Relaxed structures: ZrPd5In4

Films of ZrPd5In4 with (110) faces were cut to different thicknesses. Each has the bulk's composition, and bare surfaces. The in-plane lattice was held at the bulk's, and all atoms relaxed.

The (110) surface of ZrPd5In4 (P4/mmm), 4.7 Å film, relaxed in r2SCAN:
20
Lattice="15.9157 0 0 0 4.734 0 0 0 15.355" pbc="T T F"
In 3.126 2.367 6.227
In 12.79 2.367 6.227
Zr 0 2.367 6.417
In 6.276 2.367 6.489
In 9.639 2.367 6.489
Pd 1.497 0 6.719
Pd 4.542 0 6.706
Pd 7.958 0 6.714
Pd 11.373 0 6.706
Pd 14.418 0 6.719
Pd 1.497 2.367 8.636
Pd 4.542 2.367 8.649
Pd 7.958 2.367 8.641
Pd 11.373 2.367 8.649
Pd 14.418 2.367 8.636
Zr 0 0 8.938
In 6.276 0 8.866
In 9.639 0 8.866
In 3.126 0 9.128
In 12.79 0 9.128

The (110) surface of ZrPd5In4 (P4/mmm), 4.7 Å film, relaxed in PBEsol:
20
Lattice="15.7523 0 0 0 4.7105 0 0 0 15.355" pbc="T T F"
In 3.094 2.355 6.234
In 12.659 2.355 6.234
Zr 0 2.355 6.419
In 6.217 2.355 6.481
In 9.536 2.355 6.481
Pd 1.485 0 6.732
Pd 4.502 0 6.713
Pd 7.876 0 6.717
Pd 11.25 0 6.713
Pd 14.267 0 6.732
Pd 1.485 2.355 8.623
Pd 4.502 2.355 8.642
Pd 7.876 2.355 8.638
Pd 11.25 2.355 8.642
Pd 14.267 2.355 8.623
Zr 0 0 8.936
In 6.217 0 8.874
In 9.536 0 8.874
In 3.094 0 9.121
In 12.659 0 9.121

The (110) surface of ZrPd5In4 (P4/mmm), 7.1 Å film, relaxed in r2SCAN:
30
Lattice="15.9157 0 0 0 4.734 0 0 0 17.71" pbc="T T F"
In 3.147 2.367 6.301
In 12.768 2.367 6.301
Zr 0 2.367 6.409
In 6.33 2.367 6.446
In 9.586 2.367 6.446
Pd 1.51 0 6.598
Pd 14.406 0 6.598
Pd 4.748 0 6.666
Pd 7.958 0 6.713
Pd 11.168 0 6.666
Zr 0 0 8.855
In 3.135 0 8.855
In 6.314 0 8.855
In 9.601 0 8.855
In 12.781 0 8.855
Pd 1.438 2.367 8.855
Pd 4.59 2.367 8.855
Pd 7.958 2.367 8.855
Pd 11.325 2.367 8.855
Pd 14.478 2.367 8.855
Pd 4.748 0 11.044
Pd 7.958 0 10.997
Pd 11.168 0 11.044
Pd 1.51 0 11.112
Pd 14.406 0 11.112
Zr 0 2.367 11.301
In 6.33 2.367 11.264
In 9.586 2.367 11.264
In 3.147 2.367 11.409
In 12.768 2.367 11.409

The (110) surface of ZrPd5In4 (P4/mmm), 7.1 Å film, relaxed in PBEsol:
30
Lattice="15.7523 0 0 0 4.7105 0 0 0 17.71" pbc="T T F"
In 3.113 2.355 6.321
In 12.639 2.355 6.321
Zr 0 2.355 6.427
In 6.267 2.355 6.453
In 9.485 2.355 6.453
Pd 1.498 0 6.609
Pd 14.254 0 6.609
Pd 4.696 0 6.672
Pd 7.876 0 6.714
Pd 11.056 0 6.672
Zr 0 0 8.855
In 3.102 0 8.855
In 6.252 0 8.855
In 9.501 0 8.855
In 12.65 0 8.855
Pd 1.423 2.355 8.855
Pd 4.553 2.355 8.855
Pd 7.876 2.355 8.855
Pd 11.199 2.355 8.855
Pd 14.329 2.355 8.855
Pd 4.696 0 11.038
Pd 7.876 0 10.996
Pd 11.056 0 11.038
Pd 1.498 0 11.101
Pd 14.254 0 11.101
Zr 0 2.355 11.283
In 6.267 2.355 11.257
In 9.485 2.355 11.257
In 3.113 2.355 11.389
In 12.639 2.355 11.389

The (110) surface of ZrPd5In4 (P4/mmm), 9.4 Å film, relaxed in r2SCAN:
40
Lattice="15.9157 0 0 0 4.734 0 0 0 20.065" pbc="T T F"
Zr 0 2.367 6.32
In 3.192 2.367 6.309
In 12.723 2.367 6.309
In 6.355 2.367 6.447
In 9.56 2.367 6.447
Pd 1.518 0 6.607
Pd 14.397 0 6.607
Pd 4.763 0 6.689
Pd 7.958 0 6.74
Pd 11.153 0 6.689
Pd 1.45 2.367 8.691
Pd 14.466 2.367 8.691
Zr 0 0 8.82
In 3.125 0 8.885
In 6.317 0 8.896
In 9.599 0 8.896
In 12.79 0 8.885
Pd 4.697 2.367 8.871
Pd 7.958 2.367 8.919
Pd 11.218 2.367 8.871
Pd 7.958 0 11.146
Pd 4.697 0 11.194
Pd 11.218 0 11.194
Zr 0 2.367 11.245
In 3.125 2.367 11.18
In 6.317 2.367 11.169
In 9.599 2.367 11.169
In 12.79 2.367 11.18
Pd 1.45 0 11.374
Pd 14.466 0 11.374
Pd 7.958 2.367 13.325
Pd 4.763 2.367 13.376
Pd 11.153 2.367 13.376
Pd 1.518 2.367 13.458
Pd 14.397 2.367 13.458
In 6.355 0 13.618
In 9.56 0 13.618
Zr 0 0 13.745
In 3.192 0 13.756
In 12.723 0 13.756

The (110) surface of ZrPd5In4 (P4/mmm), 9.4 Å film, relaxed in PBEsol:
40
Lattice="15.7523 0 0 0 4.7105 0 0 0 20.065" pbc="T T F"
Zr 0 2.355 6.33
In 3.152 2.355 6.316
In 12.6 2.355 6.316
In 6.289 2.355 6.466
In 9.463 2.355 6.466
Pd 1.505 0 6.63
Pd 14.248 0 6.63
Pd 4.703 0 6.713
Pd 11.05 0 6.713
Pd 7.876 0 6.765
Pd 1.433 2.355 8.674
Pd 14.319 2.355 8.674
Zr 0 0 8.837
Pd 4.631 2.355 8.849
Pd 11.122 2.355 8.849
In 3.082 0 8.908
In 6.245 0 8.915
In 9.507 0 8.915
In 12.671 0 8.908
Pd 7.876 2.355 8.913
Pd 4.631 0 11.216
Pd 7.876 0 11.152
Pd 11.122 0 11.216
Zr 0 2.355 11.228
In 3.082 2.355 11.157
In 6.245 2.355 11.15
In 9.507 2.355 11.15
In 12.671 2.355 11.157
Pd 1.433 0 11.391
Pd 14.319 0 11.391
Pd 7.876 2.355 13.3
Pd 1.505 2.355 13.435
Pd 4.703 2.355 13.352
Pd 11.05 2.355 13.352
Pd 14.248 2.355 13.435
In 6.289 0 13.599
In 9.463 0 13.599
Zr 0 0 13.735
In 3.152 0 13.749
In 12.6 0 13.749
